Crystal record: HfTaC (R3m)

This crystal was derived from TiTaC (R3m; itself made from Ti2C by substitution) by replacing Ti by Hf.

Method
We optimised the atoms and lattice with plane-wave PBEsol in VASP, keeping the symmetry. For comparison we relaxed it with the machine-learned potential SevenNet-0.

Computing times, on virtual CPUs of a shared server
Method | k-points | One run
PBEsol (VASP) | 15×15×15 | 2.7 min on 2 CPUs
MS2 (VASP) | 15×15×15 | 4 min on 4 CPUs
SevenNet-0 | n/a | under 1 s on 1 CPU
One run is the wall time to compute the 3-atom cell from scratch, at fixed geometry with those k-points, plus any analysis of its bands, orbitals and charges, which differs between methods.

The density of states is a broadened average over interpolated bands, and can be 20% or more from the value at the Fermi level itself. The formation energy's elemental references include diamond-cubic C. The Fermi velocity is from interpolated bands, which at times puts it 10 to 20% too low.

Structure
{"space_group": "R3m (No. 160, hexagonal axes)", "abc_angstrom": [3.175, 3.175, 15.159], "angles": [90, 90, 120], "sites": [["C", "3a", 0, 0, 0.5032], ["Hf", "3a", 0, 0, 0.751], ["Ta", "3a", 0, 0, 0.2458]]}

Properties
Property | PBEsol | SevenNet-0
Formation energy (eV/atom) | −0.618 | −0.682
Volume per atom (Å³) | 14.70 | 15.13
Bulk modulus (GPa) | n/a | 207
Density of states at E_F (states/eV per atom) | 0.60 | n/a
Mean Fermi velocity (10⁵ m/s) | 4.2 | n/a

It has no band gap in PBEsol, and the states at the Fermi level are mainly Ta d and Hf d.

Stability
At 0 K, SevenNet-0 finds no imaginary vibration in a supercell of 24 atoms.